Trigonal Ga8Sb7P from first principles

This crystal was derived from GaP (P63mc) by replacing 87.5% of the P by Sb in an ordered pattern.

How was it computed?
HSE06: hybrid DFT (VASP), gave the structure
r2SCAN: meta-GGA DFT (VASP), relaxed for itself

Computing times, on virtual CPUs of a shared Intel Xeon server
Method | k-points | One run
HSE06 (VASP) | 3×3×3 | 27 min on 16 CPUs
r2SCAN (VASP) | 4×4×4 | 6.2 min on 2 CPUs
r2SCAN+D3(BJ) (VASP) | 4×4×4 | 11 min on 2 CPUs
B3LYP (VASP) | 2×2×2 | 5.7 min on 8 CPUs
One run is the wall time to compute the 16-atom cell from scratch, at fixed geometry with those k-points, plus any analysis of its bands, orbitals and charges, which differs between methods. Semilocal runs correct the energies, forces and stresses of HSE06 (VASP) for a coarse k-mesh, and a single run's time leaves them out.

Spin-orbit coupling is left out of the properties listed below, though the crystal holds Sb. The formation energy's elemental references include orthorhombic P. The HSE06 k-mesh is coarse, which can put its gap about 0.05 eV off.

Where are the atoms?
The crystal is trigonal (P3m1). Its primitive cell in POSCAR format:
Ga8Sb7P
1.0
0 0 7.022
8.532 0 0
4.266 7.389 0
Sb P Ga
7 1 8
Direct
0.3755 0.8292 0.3416
0.3755 0.8292 0.8292
0.3697 0.3333 0.3333
0.3755 0.3416 0.8292
0.8728 0.1657 0.1657
0.8728 0.1657 0.6687
0.8728 0.6687 0.1657
0.8784 0.6667 0.6667
0.9949 0.8222 0.3555
0.9949 0.8222 0.8222
0.9935 0.3333 0.3333
0.9949 0.3555 0.8222
0.4954 0.1663 0.1663
0.4954 0.1663 0.6675
0.4954 0.6675 0.1663
0.5346 0.6667 0.6667

What does the calculation predict?
Property | HSE06 | r2SCAN
Band gap (eV) | 0.45 | 0.13
Formation energy (eV/atom) | −0.246 | −0.231
Volume per atom (Å³) | 27.67 | 27.62

In HSE06 the gap is direct in this ordered cell; the valence edge is mainly Sb p; the conduction edge is mainly Ga s and Sb s. Local-orbital vdW-DF2 in the program SIESTA disagrees on the volume per atom, giving 32.25 Å³. The hybrid B3LYP in the program VASP disagrees on the band gap, giving 0.76 eV.

What is known of its stability?
At 0 K, the machine-learned potential PET-OMat-S finds no imaginary vibration at the zone centre. Its HSE06 energy of mixing from GaP and GaSb in the P63mc structure is +25 meV/atom.